NdGd2AlO6 (Cmc21)

The starting structure is that of Nd3GaO6 (Cmc21), with the Nd on one of its sites replaced by Gd, and Ga replaced by Al.

VASP relaxed the atoms and the lattice in PBE+U, with PBE PAW potentials (O, Al, Nd_3, Gd), a 520 eV cutoff, Gaussian smearing of 0.05 eV, U = 6 eV on Gd f and 3×3×4 k-points along the computed cell's own vectors. The spins are collinear and spin–orbit coupling is left out, so no moment has an orbital part. An atom's moment is the part within a sphere round it, so the atoms' moments needn't add up to the cell's. In a test, a search of spin orders like the one below ended with antiparallel spins for three in four known antiferromagnets, and with parallel ones for seven in eight ferromagnets.

Computing times, on virtual CPUs of a shared Intel Xeon server
Method | k-points | Work | Runs | Total CPU time
PBE+U (VASP) | 3×3×4 | 1 cell of 20 atoms, relaxed | 4 | 2.6 h
A total includes any relaxation, mostly from another method's geometry, and further runs for band edges, spin states, other properties or references, whose cells and meshes can differ.

The 4f electrons of Nd are frozen in the core, as in Nd³⁺, so no computed moment includes theirs. By Hund's rules the free ion has 3.27 μB, from spin and orbit together, and a crystal's field can lower that. The PBE+U formation energy is against the pure elements, each relaxed by the same method. It includes the fitted corrections of Wang et al. (2021) that the Materials Project uses: −0.687 eV for each O. In a test on known compounds, such values lay typically 0.05 eV per atom from measured enthalpies, and over 0.18 in one case of ten. It doesn't show whether the crystal is stable against other compounds.

Net spin moment of the 20-atom cell, without the 4f electrons of Nd: PBE+U gives 28.00 μB
Formation energy: PBE+U gives −3.761 eV/atom
Volume: PBE+U gives 14.29 Å³ per atom

In PBE+U the state given has parallel spins, and a gap at the computed k-points. Its spins started with sizes of 7 μB on Gd. The crystal was first relaxed from a start with parallel spins, and two other patterns of signs were then tried at that geometry. The first state is the one given. The nearest other had antiparallel spins that cancel, and lay within 1 meV per atom of Gd of it, above or below. So small a difference leaves the true order open. The relaxation kept the symmetry of the atoms and their starting spins. Any distortions of under 0.02 Å were then averaged out.

The crystal is orthorhombic (Cmc21). Its 20-atom cell in POSCAR format:
NdGd2AlO6
1.0
4.5297 -5.7229 0
4.5297 5.7229 0
0 0 5.5141
O Al Nd Gd
12 2 2 4
Direct
0.2092 0.7908 0.1836
0.7908 0.2092 0.6836
0.0461 0.9539 0.6306
0.9539 0.0461 0.1306
0.3487 0.3252 0.7029
0.6513 0.6748 0.2029
0.6748 0.6513 0.7029
0.3252 0.3487 0.2029
0.8947 0.4114 0.1593
0.1053 0.5886 0.6593
0.5886 0.1053 0.1593
0.4114 0.8947 0.6593
0.1912 0.8088 0.5057
0.8088 0.1912 0.0057
0.3933 0.6067 0.9289
0.6067 0.3933 0.4289
0.2985 0.0866 0.9692
0.7015 0.9134 0.4692
0.9134 0.7015 0.9692
0.0866 0.2985 0.4692

Spin moments in μB, without the 4f electrons of Nd, in the same order of atoms:
PBE+U: −0.01 −0.01 −0.02 −0.02 −0.02 −0.02 −0.02 −0.02 −0.02 −0.02 −0.02 −0.02 0.00 0.00 0.00 0.00 6.84 6.84 6.84 6.84